Relaxed structures: Hf2TiS6

In Hf2TiS6, every Hf atom was replaced by Zr, Mo or Sn. Each began in the structure of Hf2TiS6, and the atoms and the lattice relaxed within its symmetry.

Hf2TiS6 (C2/m), relaxed in rev-vdW-DF2 (VASP):
{"group": "C2/m", "cell": {"a": 13.075, "b": 3.547, "c": 8.425, "beta": 105.29}, "sites": [["Hf", "4i", 0.1657, 0, 0.328], ["S", "4i", 0.0242, 0.5, 0.297], ["S", "4i", 0.133, 0, 0.0203], ["S", "4i", 0.1921, 0, 0.6396], ["Ti", "2b", 0, 0.5, 0]]}

Mo2TiS6 (C2/m), held on the lattice of Hf2TiS6, relaxed in rev-vdW-DF2 (VASP):
{"group": "C2/m", "cell": {"a": 13.079, "b": 3.549, "c": 8.428, "beta": 105.33}, "sites": [["Mo", "4i", 0.1902, 0, 0.3698], ["S", "4i", 0.0462, 0.5, 0.3114], ["S", "4i", 0.1343, 0, 0.0438], ["S", "4i", 0.1856, 0, 0.6511], ["Ti", "2b", 0, 0.5, 0]]}
